Computed properties of Ti2MoNi (P4/mmm)

Ti2MoNi was modelled from Ti2MoCo (P4/mmm; itself made from TiCo by substitution) by replacing Co by Ni.

How was it computed?
The geometry is from PBEsol (VASP, 450 eV cutoff) under symmetry constraints. Values from the machine-learned potential MACE-MPA-0 follow a separate relaxation.

Computing times, on virtual CPUs of a shared server
Method | k-points | One run
PBEsol (VASP) | 12×12×6 | 96 s on 1 CPU
MACE-MPA-0 | n/a | under 1 s on 1 CPU
One run is the wall time to compute the 4-atom cell from scratch, at fixed geometry with those k-points, plus any analysis of its bands, orbitals and charges, which differs between methods.

The properties listed below are for a state with no moment on Ni. The plasma energy is the unscreened one, from the bands' slopes on the Fermi surface, which was sampled on a fine grid of its own, and not on the k-mesh. It is not the plasmon's energy, which is shifted by transitions between bands. Among metals that have been measured, Drude fits to optical data mostly come within 10% of such values for simple and noble metals. They are up to about 40% lower for transition metals and their compounds, and lower still for strongly correlated ones. The mean over directions is a root mean square. The product ρλ of resistivity and mean free path follows from the Fermi surface alone, which was sampled on a fine grid of its own, and not on the k-mesh. It assumes one mean free path λ for all electrons, and gives neither ρ nor λ by itself. The smaller it is, the less resistivity a thin film's or wire's surfaces add. As a guide to real films it is rough: among metals that have been measured, fits to resistivity against thickness match it for some, and are larger for most, at times tenfold. The mean over directions is a harmonic one, and can be far from the value in any one direction: here the values in the basal plane and along c differ by a factor of up to 1.8.

What does the calculation predict?
Method | Formation energy (eV/atom) | Volume per atom (Å³) | Drude plasma energy (mean over directions), in eV | Resistivity times mean free path, ρλ (mean over directions), in 10⁻¹⁶ Ω m²
PBEsol | −0.285 | 14.22 | 4.54 | 9.09
MACE-MPA-0 | −0.284 | 14.84 | n/a | n/a

It has no band gap in PBEsol, and the states at the Fermi level are mainly Ti d and Mo d.

What is known of its stability?
At 0 K, PBEsol finds no imaginary vibration at the zone centre.

Where are the atoms?
The crystal is tetragonal (P4/mmm). Its primitive cell in fractional coordinates:
a, b, c = 3.09, 3.09, 5.96 Å; α, β, γ = 90°, 90°, 90°
Ti 0 0 0.7523
Ti 0 0 0.2477
Ni 0.5 0.5 0
Mo 0.5 0.5 0.5